Relaxed structures: La3Ag3Zn8

One point defect at a time was put into La3Ag3Zn8: Ag vacancy (next to 4 Ag and 4 Zn); Zn-on-La antisite (site 1 of 2); La vacancy (site 2 of 2). The perfect cell has 28 atoms. Its lattice was held, and the atoms relaxed.

La3Ag3Zn8 (C2/m), relaxed in r2SCAN:
{"group": "C2/m", "cell": {"a": 14.399, "b": 8.97, "c": 4.544, "beta": 108.4}, "sites": [["Ag", "2b", 0, 0.5, 0], ["Ag", "4h", 0, 0.2918, 0.5], ["La", "2a", 0, 0, 0], ["La", "4i", 0.2004, 0.5, 0.7], ["Zn", "8j", 0.1361, 0.2802, 0.1362], ["Zn", "8j", 0.167, 0.1409, 0.6672]]}

A neutral Ag vacancy (next to 4 Ag and 4 Zn) in La3Ag3Zn8 (C2/m), 28-atom cell, relaxed in r2SCAN:
{"group": "C2/m", "cell": {"a": 14.399, "b": 8.97, "c": 9.088, "beta": 108.4}, "sites": [["Ag", "2b", 0, 0.5, 0], ["Ag", "8j", 0.0004, 0.2915, 0.7429], ["La", "2a", 0, 0, 0], ["La", "2c", 0, 0, 0.5], ["La", "4i", 0.1977, 0.5, 0.3492], ["La", "4i", 0.2016, 0.5, 0.8507], ["Zn", "8j", 0.1359, 0.275, 0.5686], ["Zn", "8j", 0.136, 0.2801, 0.0674], ["Zn", "8j", 0.1674, 0.1402, 0.8339], ["Zn", "8j", 0.1683, 0.1409, 0.3338]]}

A neutral Ag vacancy (next to 4 Ag and 4 Zn) in La3Ag3Zn8 (C2/m), 28-atom cell, relaxed in PBEsol:
{"group": "C2/m", "cell": {"a": 14.152, "b": 8.921, "c": 8.975, "beta": 108.49}, "sites": [["Ag", "2b", 0, 0.5, 0], ["Ag", "8j", 0.0005, 0.2945, 0.2546], ["La", "2a", 0, 0, 0], ["La", "2c", 0, 0, 0.5], ["La", "4i", 0.2001, 0.5, 0.3482], ["La", "4i", 0.2016, 0.5, 0.8522], ["Zn", "8j", 0.1294, 0.2842, 0.5646], ["Zn", "8j", 0.1357, 0.2805, 0.0675], ["Zn", "8j", 0.167, 0.1415, 0.8324], ["Zn", "8j", 0.1703, 0.1424, 0.3359]]}

A neutral Zn-on-La antisite (site 1 of 2) in La3Ag3Zn8 (C2/m), 28-atom cell, relaxed in r2SCAN:
{"group": "C2/m", "cell": {"a": 14.399, "b": 8.97, "c": 9.088, "beta": 108.4}, "sites": [["Ag", "2b", 0, 0.5, 0], ["Ag", "2d", 0, 0.5, 0.5], ["Ag", "8j", 0.0001, 0.291, 0.2537], ["La", "2c", 0, 0, 0.5], ["La", "4i", 0.1988, 0.5, 0.3402], ["La", "4i", 0.2033, 0.5, 0.8597], ["Zn", "2a", 0, 0, 0], ["Zn", "8j", 0.1122, 0.2514, 0.0574], ["Zn", "8j", 0.1357, 0.2853, 0.5689], ["Zn", "8j", 0.1672, 0.143, 0.8308], ["Zn", "8j", 0.1705, 0.1422, 0.3407]]}

A neutral Zn-on-La antisite (site 1 of 2) in La3Ag3Zn8 (C2/m), 28-atom cell, relaxed in PBEsol:
{"group": "C2/m", "cell": {"a": 14.152, "b": 8.921, "c": 8.975, "beta": 108.49}, "sites": [["Ag", "2b", 0, 0.5, 0], ["Ag", "2d", 0, 0.5, 0.5], ["Ag", "8j", 0.0008, 0.2901, 0.747], ["La", "2c", 0, 0, 0.5], ["La", "4i", 0.197, 0.5, 0.3412], ["La", "4i", 0.2021, 0.5, 0.8579], ["Zn", "2a", 0, 0, 0], ["Zn", "8j", 0.1147, 0.2547, 0.058], ["Zn", "8j", 0.1351, 0.2848, 0.5683], ["Zn", "8j", 0.1709, 0.142, 0.3401], ["Zn", "8j", 0.171, 0.1436, 0.8322]]}

A neutral La vacancy (site 2 of 2) in La3Ag3Zn8 (C2/m), 28-atom cell, relaxed in r2SCAN:
27
Lattice="-2.2719 4.485 6.8316 -2.2719 -4.485 6.8316 9.0878 0 0" pbc="T T T"
Zn 2.203 -1.249 2.315
Zn 6.869 -1.242 2.323
Zn 2.203 1.249 2.315
Zn 6.869 1.242 2.323
La 4.533 0 4.111
Zn 2.073 -1.781 4.943
Zn 6.989 -1.796 4.904
Zn 2.073 1.781 4.943
Zn 6.989 1.796 4.904
Ag -0.008 -1.857 6.81
Ag 4.588 -1.901 6.844
Ag -0.008 1.857 6.81
Ag 4.588 1.901 6.844
Ag -2.283 0 6.866
Ag 2.305 0 6.922
Zn -2.271 -1.963 8.733
Zn 2.253 -2.013 8.744
Zn -2.271 1.963 8.733
Zn 2.253 2.013 8.744
La 0.011 0 9.582
La 4.515 0 9.557
Zn -2.283 -1.299 11.324
Zn -2.283 1.299 11.324
Zn 2.264 -1.325 11.366
Zn 2.264 1.325 11.366
La -4.516 0 13.59
La 0.062 0 13.603

A neutral La vacancy (site 2 of 2) in La3Ag3Zn8 (C2/m), 28-atom cell, relaxed in PBEsol:
27
Lattice="-2.2439 4.4603 6.7107 -2.2439 -4.4603 6.7107 8.9755 0 0" pbc="T T T"
Zn 2.171 -1.246 2.288
Zn 6.791 -1.237 2.286
Zn 2.171 1.246 2.288
Zn 6.791 1.237 2.286
La 4.481 0 4.034
Zn 6.877 -1.811 4.835
Zn 6.877 1.811 4.835
Zn 2.084 -1.796 4.878
Zn 2.084 1.796 4.878
Ag 4.517 -1.873 6.719
Ag -0.008 -1.837 6.693
Ag 6.717 0 6.734
Ag -0.008 1.837 6.693
Ag 4.517 1.873 6.719
Ag 2.272 0 6.799
Zn 2.227 -1.996 8.572
Zn -2.242 -1.936 8.551
Zn -2.242 1.936 8.551
Zn 2.227 1.996 8.572
La 0.015 0 9.408
La 4.46 0 9.38
Zn -2.25 -1.293 11.119
Zn -2.25 1.293 11.119
Zn 2.24 -1.313 11.159
Zn 2.24 1.313 11.159
La -4.467 0 13.359
La 0.05 0 13.372
